Relaxed structures: MgCu2Zn4

One point defect at a time was put into MgCu2Zn4: Cu vacancy; Zn vacancy. The perfect cell has 28 atoms. Its lattice was held, and the atoms relaxed.

MgCu2Zn4 (I4/mmm), relaxed in r2SCAN+D3(BJ)-ATM:
{"group": "I4/mmm", "cell": {"a": 6.331, "c": 4.888}, "sites": [["Cu", "4d", 0, 0.5, 0.25], ["Mg", "2a", 0, 0, 0], ["Zn", "8h", 0.1956, 0.1956, 0.5]]}

A neutral Cu vacancy in MgCu2Zn4 (I4/mmm), 28-atom cell, relaxed in r2SCAN:
{"group": "I-42m", "cell": {"a": 8.998, "c": 9.82}, "sites": [["Cu", "2b", 0, 0, 0.5], ["Cu", "4c", 0, 0.5, 0], ["Cu", "4d", 0, 0.5, 0.25], ["Cu", "4e", 0, 0, 0.2421], ["Mg", "8i", 0.2488, 0.2488, 0.8751], ["Zn", "16j", 0.0524, 0.2483, 0.6265], ["Zn", "16j", 0.0542, 0.249, 0.1233]]}

A neutral Cu vacancy in MgCu2Zn4 (I4/mmm), 28-atom cell, relaxed in PBEsol:
{"group": "I-42m", "cell": {"a": 8.966, "c": 9.778}, "sites": [["Cu", "2b", 0, 0, 0.5], ["Cu", "4c", 0, 0.5, 0], ["Cu", "4d", 0, 0.5, 0.25], ["Cu", "4e", 0, 0, 0.2421], ["Mg", "8i", 0.2488, 0.2488, 0.8752], ["Zn", "16j", 0.0522, 0.2484, 0.6264], ["Zn", "16j", 0.0539, 0.2489, 0.1233]]}

A neutral Cu vacancy in MgCu2Zn4 (I4/mmm), 28-atom cell, relaxed in r2SCAN+D3(BJ)-ATM:
{"group": "I-42m", "cell": {"a": 8.953, "c": 9.777}, "sites": [["Cu", "2b", 0, 0, 0.5], ["Cu", "4c", 0, 0.5, 0], ["Cu", "4d", 0, 0.5, 0.25], ["Cu", "4e", 0, 0, 0.2418], ["Mg", "8i", 0.2491, 0.2491, 0.875], ["Zn", "16j", 0.0526, 0.2484, 0.6265], ["Zn", "16j", 0.054, 0.2488, 0.1231]]}

A neutral Zn vacancy in MgCu2Zn4 (I4/mmm), 28-atom cell, relaxed in r2SCAN:
{"group": "Imm2", "cell": {"a": 8.998, "b": 9.82, "c": 8.998}, "sites": [["Cu", "8e", 0.245, 0.3731, 0.7417], ["Cu", "8e", 0.2459, 0.1243, 0.7431], ["Mg", "2a", 0, 0, 0.1861], ["Mg", "2b", 0, 0.5, 0.9839], ["Mg", "4d", 0, 0.2494, 0.4929], ["Zn", "2a", 0, 0, 0.7177], ["Zn", "2b", 0, 0.5, 0.3202], ["Zn", "2b", 0, 0.5, 0.6654], ["Zn", "4c", 0.1726, 0, 0.4803], ["Zn", "4c", 0.2324, 0.5, 0.4919], ["Zn", "4d", 0, 0.2536, 0.7968], ["Zn", "4d", 0, 0.2728, 0.1907], ["Zn", "8e", 0.1944, 0.2552, 0.9945]]}

A neutral Zn vacancy in MgCu2Zn4 (I4/mmm), 28-atom cell, relaxed in PBEsol:
{"group": "Imm2", "cell": {"a": 8.966, "b": 9.778, "c": 8.966}, "sites": [["Cu", "8e", 0.246, 0.3734, 0.7422], ["Cu", "8e", 0.2463, 0.1244, 0.7427], ["Mg", "2a", 0, 0, 0.169], ["Mg", "2b", 0, 0.5, 0.9869], ["Mg", "4d", 0, 0.25, 0.4944], ["Zn", "2a", 0, 0, 0.7218], ["Zn", "2b", 0, 0.5, 0.3191], ["Zn", "2b", 0, 0.5, 0.6685], ["Zn", "4c", 0.1705, 0, 0.4802], ["Zn", "4c", 0.2299, 0.5, 0.4915], ["Zn", "4d", 0, 0.254, 0.7978], ["Zn", "4d", 0, 0.2714, 0.1922], ["Zn", "8e", 0.1951, 0.2552, 0.9947]]}

A neutral Zn vacancy in MgCu2Zn4 (I4/mmm), 28-atom cell, relaxed in r2SCAN+D3(BJ)-ATM:
{"group": "Imm2", "cell": {"a": 8.953, "b": 9.777, "c": 8.953}, "sites": [["Cu", "8e", 0.2455, 0.3732, 0.742], ["Cu", "8e", 0.2461, 0.1243, 0.7428], ["Mg", "2a", 0, 0, 0.1827], ["Mg", "2b", 0, 0.5, 0.9846], ["Mg", "4d", 0, 0.2496, 0.4931], ["Zn", "2a", 0, 0, 0.7195], ["Zn", "2b", 0, 0.5, 0.3206], ["Zn", "2b", 0, 0.5, 0.6653], ["Zn", "4c", 0.1712, 0, 0.4803], ["Zn", "4c", 0.2327, 0.5, 0.4917], ["Zn", "4d", 0, 0.254, 0.7969], ["Zn", "4d", 0, 0.2723, 0.191], ["Zn", "8e", 0.1945, 0.2553, 0.9945]]}
